LaMnCu5 (Pnma)

The starting structure is that of LaCu6 (P21/c), with the Cu on one of its sites replaced by Mn.

Method
VASP relaxed the atoms and the lattice in PBE, with PBE PAW potentials (Mn_pv, Cu, La), a 520 eV cutoff, Gaussian smearing of 0.1 eV and 5×3×3 k-points along the computed cell's own vectors. The spins are collinear and spin–orbit coupling is left out, so no moment has an orbital part. An atom's moment is the part within a sphere round it, so the atoms' moments needn't add up to the cell's. In a test, such moments on V to Ni lay typically 0.2 to 0.4 μB from measured ordered moments. In a test, a search of spin orders like the one below ended with antiparallel spins for three in four known antiferromagnets, and with parallel ones for seven in eight ferromagnets.

Computing times, on virtual CPUs of a shared Intel Xeon server
Method | k-points | Work | Runs | Total CPU time
PBE (VASP) | 5×3×3 | 1 cell of 28 atoms, relaxed | 5 | 7.9 h
A total includes any relaxation, mostly from another method's geometry, and further runs for band edges, spin states, other properties or references, whose cells and meshes can differ.

The PBE formation energy is against the pure elements, each relaxed by the same method, and has no fitted corrections. In a test on known compounds, such values lay typically 0.05 eV per atom from measured enthalpies, and over 0.18 in one case of ten. It doesn't show whether the crystal is stable against other compounds.

Results
Net spin moment of the 28-atom cell: PBE gives 16.48 μB
Formation energy: PBE gives −0.058 eV/atom
Volume: PBE gives 15.83 Å³ per atom

In PBE the state given has parallel spins, and no gap or one of under 0.1 eV. Its spins started with sizes of 4 μB on Mn. The crystal was first relaxed from a start with parallel spins, and two other patterns of signs were then tried at that geometry. The first state is the one given. The nearest other had antiparallel spins that cancel, and lay 30 meV per atom of Mn above it. An order that wasn't tried may lie lower. The relaxation kept the symmetry of the atoms and their starting spins. Any distortions of under 0.02 Å were then averaged out. The crystal started in the space group P21/c and ended in Pnma.

Structure
The crystal is orthorhombic (Pnma). Its 28-atom cell in fractional coordinates:
a, b, c = 5.176, 10.388, 8.244 Å; α, β, γ = 90°, 90°, 90°
Mn 0.75 0.1428 0.852
Mn 0.25 0.6428 0.648
Mn 0.25 0.8572 0.148
Mn 0.75 0.3572 0.352
Cu 0.9951 0.1902 0.5667
Cu 0.0049 0.6902 0.9333
Cu 0.0049 0.8098 0.4333
Cu 0.9951 0.3098 0.0667
Cu 0.5049 0.1902 0.5667
Cu 0.4951 0.6902 0.9333
Cu 0.4951 0.8098 0.4333
Cu 0.5049 0.3098 0.0667
Cu 0.75 0.7533 0.1814
Cu 0.25 0.2533 0.3186
Cu 0.25 0.2467 0.8186
Cu 0.75 0.7467 0.6814
Cu 0.75 0.6013 0.4371
Cu 0.25 0.1013 0.0629
Cu 0.25 0.3987 0.5629
Cu 0.75 0.8987 0.9371
Cu 0.75 0.5179 0.0968
Cu 0.25 0.0179 0.4032
Cu 0.25 0.4821 0.9032
Cu 0.75 0.9821 0.5968
La 0.75 0.4404 0.7417
La 0.25 0.9404 0.7583
La 0.25 0.5596 0.2583
La 0.75 0.0596 0.2417

Spin moments in μB, in the same order of atoms:
PBE: 3.83 3.83 3.83 3.83 0.04 0.04 0.04 0.04 0.04 0.04 0.04 0.04 0.02 0.02 0.02 0.02 0.03 0.03 0.03 0.03 0.02 0.02 0.02 0.02 −0.01 −0.01 −0.01 −0.01